Relaxed structures: Zn4Sn3GeN8

Hydrostatic pressure was applied to Zn4Sn3GeN8. The atoms and the lattice relaxed at each pressure.

Zn4Sn3GeN8 (P1), relaxed in r2SCAN+D3(BJ)-ATM (our DFT code):
16
Lattice="5.7348 0.0062 0.0012 0.0073 6.6439 -0.0032 0.0011 -0.0026 5.3841" pbc="T T T"
Sn 3.376 5.746 0
N 0.479 4.173 1.857
N 0.449 0.835 2.031
N 3.329 2.523 2.027
N 3.364 5.786 2.061
Sn 2.384 0.831 2.693
Sn 5.26 2.558 2.681
Zn 2.341 4.159 2.684
Zn 5.303 5.795 2.684
N 2.247 4.135 4.728
N 5.344 5.694 4.737
N 2.438 0.822 4.753
N 5.329 2.619 4.76
Zn 0.478 0.828 5.378
Zn 3.334 2.522 5.381
Ge 0.494 4.15 5.372

Zn4Sn3GeN8 (P1), relaxed in HSE12s (our DFT code):
16
Lattice="5.732 0.0061 0.0011 0.0072 6.6541 -0.0036 0.0011 -0.0029 5.3676" pbc="T T T"
Sn 3.368 5.755 -0.003
N 0.468 4.164 1.847
N 0.463 0.851 2.043
N 3.34 2.51 2.037
N 3.35 5.811 2.042
Sn 2.389 0.833 2.683
Sn 5.263 2.56 2.67
Zn 2.343 4.164 2.669
Zn 5.298 5.805 2.668
N 2.448 0.808 4.727
N 5.335 2.635 4.732
N 2.239 4.158 4.728
N 5.324 5.69 4.736
Zn 0.481 0.828 5.361
Zn 3.329 2.525 5.363
Ge 0.487 4.157 5.353

Zn4Sn3GeN8 (P1), relaxed in PBEsol+D3 (SIESTA):
16
Lattice="5.7421 0.0069 0.0003 0.0081 6.6628 -0.0033 0.0003 -0.0026 5.4" pbc="T T T"
Sn 3.38 5.764 0
N 0.492 4.202 1.876
N 0.437 0.822 2.022
N 3.322 2.548 2.016
N 3.381 5.785 2.081
Sn 2.388 0.834 2.698
Sn 5.267 2.568 2.689
Zn 2.344 4.172 2.695
Zn 5.315 5.811 2.695
N 2.262 4.129 4.727
N 5.362 5.727 4.737
N 2.426 0.84 4.778
N 5.322 2.609 4.788
Zn 0.47 0.828 5.391
Zn 3.339 2.531 5.393
Ge 0.496 4.16 5.39

Zn4Sn3GeN8 (P1), at 5 GPa, relaxed in HSE06 (our DFT code):
16
Lattice="5.6955 0.0066 0.0011 0.0078 6.6019 -0.0033 0.001 -0.0027 5.3368" pbc="T T T"
Sn 3.353 5.709 -0.002
N 0.472 4.142 1.841
N 0.45 0.837 2.021
N 3.31 2.5 2.016
N 3.337 5.756 2.039
Sn 2.368 0.826 2.667
Sn 5.224 2.543 2.656
Zn 2.327 4.132 2.658
Zn 5.267 5.761 2.658
N 2.426 0.809 4.708
N 5.295 2.606 4.714
N 2.232 4.115 4.692
N 5.302 5.655 4.7
Zn 0.473 0.822 5.328
Zn 3.312 2.505 5.331
Ge 0.49 4.124 5.324

Zn4Sn3GeN8 (P1), at 5 GPa, relaxed in PBEsol (our DFT code):
16
Lattice="5.6826 0.0065 0.0009 0.0077 6.5704 -0.003 0.0009 -0.0024 5.339" pbc="T T T"
Sn 3.352 5.683 0.001
N 0.482 4.14 1.85
N 0.433 0.816 2.001
N 3.288 2.506 1.997
N 3.342 5.711 2.053
Sn 2.356 0.821 2.669
Sn 5.206 2.532 2.66
Zn 2.317 4.114 2.667
Zn 5.254 5.732 2.668
N 2.407 0.823 4.721
N 5.273 2.578 4.73
N 2.238 4.077 4.677
N 5.307 5.644 4.687
Zn 0.47 0.819 5.33
Zn 3.31 2.493 5.334
Ge 0.495 4.103 5.328

Zn4Sn3GeN8 (P1), at 5 GPa, relaxed in r2SCAN (our DFT code):
16
Lattice="5.6939 0.0065 0.0011 0.0077 6.5919 -0.0031 0.0011 -0.0025 5.3452" pbc="T T T"
Sn 3.356 5.7 0
N 0.479 4.145 1.845
N 0.44 0.827 2.012
N 3.301 2.506 2.008
N 3.344 5.737 2.05
Sn 2.363 0.824 2.673
Sn 5.219 2.541 2.662
Zn 2.323 4.127 2.667
Zn 5.267 5.751 2.667
N 2.418 0.817 4.722
N 5.289 2.596 4.73
N 2.235 4.098 4.691
N 5.311 5.653 4.7
Zn 0.471 0.822 5.337
Zn 3.313 2.501 5.34
Ge 0.494 4.117 5.334

Zn4Sn3GeN8 (P1), at 5 GPa, relaxed in r2SCAN+D3(BJ)-ATM (our DFT code):
16
Lattice="5.6817 0.0067 0.0011 0.0079 6.5765 -0.0031 0.0011 -0.0025 5.3331" pbc="T T T"
Sn 3.35 5.686 0
N 0.479 4.137 1.842
N 0.438 0.824 2.006
N 3.292 2.502 2.002
N 3.338 5.722 2.046
Sn 2.357 0.822 2.666
Sn 5.207 2.536 2.656
Zn 2.318 4.117 2.661
Zn 5.256 5.738 2.662
N 2.412 0.816 4.712
N 5.277 2.59 4.72
N 2.231 4.088 4.679
N 5.302 5.641 4.688
Zn 0.469 0.82 5.324
Zn 3.307 2.496 5.328
Ge 0.494 4.107 5.322

Zn4Sn3GeN8 (P1), at 10 GPa, relaxed in HSE06 (our DFT code):
16
Lattice="5.6482 0.0071 0.001 0.0084 6.5414 -0.0033 0.001 -0.0027 5.2904" pbc="T T T"
Sn 3.331 5.655 -0.002
N 0.472 4.109 1.828
N 0.439 0.828 1.998
N 3.277 2.481 1.993
N 3.314 5.699 2.026
Sn 2.344 0.818 2.643
Sn 5.177 2.523 2.633
Zn 2.306 4.095 2.638
Zn 5.225 5.71 2.638
N 2.219 4.072 4.647
N 2.402 0.804 4.671
N 5.248 2.58 4.677
N 5.265 5.608 4.656
Zn 0.466 0.815 5.278
Zn 3.288 2.481 5.282
Ge 0.491 4.086 5.278

Zn4Sn3GeN8 (P1), at 10 GPa, relaxed in PBEsol (our DFT code):
16
Lattice="5.6338 0.007 0.0009 0.0083 6.5082 -0.003 0.0008 -0.0024 5.2931" pbc="T T T"
Sn 3.329 5.627 0.001
N 0.481 4.106 1.836
N 0.423 0.807 1.978
N 3.254 2.487 1.975
N 3.318 5.653 2.04
Sn 2.331 0.813 2.646
Sn 5.157 2.512 2.638
Zn 2.295 4.076 2.646
Zn 5.21 5.68 2.648
N 2.223 4.033 4.634
N 5.268 5.594 4.643
N 2.384 0.816 4.685
N 5.226 2.552 4.693
Zn 0.463 0.812 5.282
Zn 3.286 2.468 5.287
Ge 0.496 4.064 5.283

Zn4Sn3GeN8 (P1), at 10 GPa, relaxed in r2SCAN (our DFT code):
16
Lattice="5.6462 0.007 0.0011 0.0083 6.5311 -0.0031 0.0011 -0.0025 5.2995" pbc="T T T"
Sn 3.334 5.646 0.001
N 0.478 4.112 1.832
N 0.43 0.818 1.99
N 3.268 2.487 1.986
N 3.321 5.68 2.037
Sn 2.339 0.815 2.649
Sn 5.171 2.521 2.64
Zn 2.302 4.089 2.647
Zn 5.224 5.7 2.648
N 2.221 4.056 4.647
N 2.395 0.811 4.686
N 5.242 2.57 4.693
N 5.274 5.605 4.656
Zn 0.464 0.815 5.288
Zn 3.288 2.477 5.293
Ge 0.494 4.078 5.289

Zn4Sn3GeN8 (P1), at 10 GPa, relaxed in r2SCAN+D3(BJ)-ATM (our DFT code):
16
Lattice="5.635 0.0072 0.0011 0.0085 6.5168 -0.003 0.001 -0.0025 5.2884" pbc="T T T"
Sn 3.328 5.633 0.001
N 0.478 4.105 1.828
N 0.428 0.816 1.984
N 3.26 2.483 1.981
N 3.315 5.667 2.034
Sn 2.334 0.814 2.643
Sn 5.16 2.516 2.635
Zn 2.297 4.081 2.641
Zn 5.214 5.688 2.643
N 2.218 4.046 4.636
N 5.265 5.594 4.646
N 2.389 0.81 4.677
N 5.231 2.564 4.684
Zn 0.462 0.813 5.276
Zn 3.283 2.472 5.281
Ge 0.495 4.069 5.278

Zn4Sn3GeN8 (P1), at 15 GPa, relaxed in HSE06 (our DFT code):
16
Lattice="5.606 0.0077 0.001 0.0091 6.4872 -0.0033 0.0009 -0.0027 5.249" pbc="T T T"
Sn 3.311 5.606 -0.002
N 0.472 4.08 1.816
N 0.43 0.82 1.977
N 3.247 2.465 1.973
N 3.294 5.648 2.015
Sn 2.322 0.81 2.622
Sn 5.134 2.505 2.614
Zn 2.287 4.062 2.619
Zn 5.187 5.665 2.62
N 2.381 0.798 4.639
N 5.207 2.556 4.645
N 2.207 4.033 4.608
N 5.233 5.565 4.617
Zn 0.459 0.809 5.234
Zn 3.266 2.459 5.239
Ge 0.492 4.051 5.237

Zn4Sn3GeN8 (P1), at 15 GPa, relaxed in PBEsol (our DFT code):
16
Lattice="5.5903 0.0076 0.0009 0.009 6.4523 -0.0031 0.0009 -0.0025 5.2525" pbc="T T T"
Sn 3.309 5.576 0.002
N 0.48 4.076 1.823
N 0.413 0.8 1.958
N 3.224 2.468 1.955
N 3.296 5.6 2.028
Sn 2.309 0.805 2.625
Sn 5.113 2.494 2.619
Zn 2.275 4.041 2.628
Zn 5.171 5.634 2.631
N 2.211 3.993 4.595
N 5.234 5.55 4.605
N 2.363 0.809 4.652
N 5.184 2.528 4.66
Zn 0.458 0.806 5.239
Zn 3.264 2.445 5.245
Ge 0.497 4.028 5.243

Zn4Sn3GeN8 (P1), at 15 GPa, relaxed in r2SCAN (our DFT code):
16
Lattice="5.6036 0.0076 0.0011 0.009 6.4765 -0.0031 0.0011 -0.0025 5.259" pbc="T T T"
Sn 3.314 5.597 0.001
N 0.478 4.083 1.819
N 0.421 0.81 1.97
N 3.238 2.47 1.967
N 3.3 5.629 2.025
Sn 2.318 0.808 2.628
Sn 5.129 2.504 2.621
Zn 2.283 4.056 2.628
Zn 5.186 5.654 2.63
N 2.209 4.017 4.608
N 5.241 5.562 4.618
N 2.374 0.805 4.654
N 5.201 2.547 4.661
Zn 0.458 0.808 5.245
Ge 0.495 4.044 5.248
Zn 3.267 2.455 5.251

Zn4Sn3GeN8 (P1), at 15 GPa, relaxed in r2SCAN+D3(BJ)-ATM (our DFT code):
16
Lattice="5.5932 0.0079 0.0011 0.0093 6.4632 -0.0031 0.0011 -0.0025 5.2486" pbc="T T T"
Sn 3.309 5.585 0.001
N 0.477 4.076 1.816
N 0.419 0.809 1.964
N 3.231 2.466 1.962
N 3.295 5.616 2.022
Sn 2.312 0.806 2.623
Sn 5.118 2.499 2.616
Zn 2.279 4.048 2.624
Zn 5.177 5.643 2.626
N 2.369 0.804 4.645
N 2.206 4.007 4.599
N 5.233 5.551 4.608
N 5.191 2.541 4.653
Zn 0.456 0.807 5.234
Zn 3.262 2.449 5.24
Ge 0.496 4.035 5.238

Zn4Sn3GeN8 (P1), at 15 GPa, relaxed in HSE12s (our DFT code):
16
Lattice="5.5947 0.0076 0.001 0.009 6.4786 -0.0033 0.0009 -0.0027 5.2305" pbc="T T T"
N 0.469 4.071 1.809
N 0.432 0.822 1.976
N 3.244 2.457 1.972
N 3.285 5.644 2.006
Sn 2.319 0.81 2.611
Sn 5.126 2.501 2.603
Zn 2.285 4.056 2.607
Zn 5.177 5.657 2.608
N 2.379 0.794 4.621
N 5.198 2.557 4.626
N 2.2 4.032 4.595
N 5.218 5.554 4.604
Zn 0.458 0.807 5.215
Zn 3.257 2.456 5.22
Ge 0.489 4.046 5.218
Sn 3.304 5.596 5.227

Zn4Sn3GeN8 (P1), at 15 GPa, relaxed in PBEsol+D3 (SIESTA):
16
Lattice="5.5886 0.01 -0.0039 0.0117 6.473 -0.0051 -0.0036 -0.0041 5.2601" pbc="T T T"
Sn 3.304 5.593 -0.002
N 0.486 4.096 1.829
N 3.219 2.489 1.947
N 0.408 0.797 1.951
N 3.308 5.61 2.036
Sn 2.315 0.81 2.622
Sn 5.117 2.506 2.618
Zn 2.276 4.059 2.632
Zn 5.184 5.655 2.633
N 2.209 3.996 4.594
N 5.234 5.572 4.603
N 2.348 0.817 4.662
N 5.171 2.53 4.668
Zn 0.444 0.805 5.238
Zn 3.254 2.452 5.246
Ge 0.491 4.037 5.251
